Monoclinic HfZrSn4S8Se4 from first principles

This crystal was modelled from HfSn2S4Se2 (P3m1; itself made from SnS2 by substitution) by replacing 50% of the Hf by Zr in an ordered pattern.

Method
We optimised the atoms and lattice with plane-wave r2SCAN+D3(BJ) in our DFT code, keeping the symmetry. We then ran the hybrid HSE06 (our DFT code) on the result.

Computing times, on virtual CPUs of a shared Intel Xeon (Granite Rapids) server
Method | k-points | One run
r2SCAN+D3(BJ) (our DFT code) | 6×6×6 | 3.1 min on 12 CPUs
r2SCAN+D3(BJ) (VASP) | 6×6×6 | not given
r2SCAN+rVV10 (our DFT code) | 6×6×6 | 6.4 min on 2 CPUs
HSE06 (our DFT code) | 3×3×3 | 6.1 min on 6 CPUs
One run is the wall time to compute the 18-atom cell from scratch, at fixed geometry with those k-points, plus any analysis of its bands, orbitals and charges, which differs between methods.

The HSE06 k-mesh misses a band edge, which was reached by a step of 0.32 eV along the r2SCAN+D3(BJ) bands. The formation energy's elemental references include the S8 molecule.

Structure
The crystal is monoclinic (Cm). Its primitive cell in fractional coordinates:
a, b, c = 3.706, 6.413, 18.42 Å; α, β, γ = 100.02°, 95.77°, 90°
S 0.5403 0.8736 0.0807
S 0.0403 0.3737 0.0807
S 0.1232 0.7936 0.2463
S 0.6235 0.2863 0.247
S 0.8776 0.2109 0.7551
S 0.3776 0.7109 0.7552
S 0.4602 0.127 0.9204
S 0.9602 0.627 0.9204
Se 0.7065 0.0413 0.413
Se 0.2065 0.5383 0.413
Se 0.2928 0.9595 0.5856
Se 0.7928 0.4596 0.5856
Sn 0.5002 0.5003 0.0005
Sn 0.0002 0.0003 0.0005
Sn 0.8373 0.8374 0.6746
Sn 0.3373 0.3374 0.6746
Zr 0.6615 0.6615 0.3231
Hf 0.1619 0.1615 0.3238

Properties
Method | Band gap (eV) | Formation energy (eV/atom) | Volume per atom (Å³) | Harmonic-mean hole mass (m_e)
r2SCAN+D3(BJ) | 0.91 | −0.942 | 23.83 | 0.36
HSE06 | 1.31 | n/a | n/a | n/a

In r2SCAN+D3(BJ) the gap is nearly direct in this ordered cell; the valence edge is mainly Se p and S p. PBE+D3(BJ) in our DFT code disagrees on the band gap, giving 0.53 eV. Local-orbital rev-vdW-DF2 in the program CP2K disagrees on the band gap, giving 0.58 eV.

Stability
At 0 K, the machine-learned potential PET-OMat-S+D3(BJ) finds no imaginary vibration in a supercell of 72 atoms.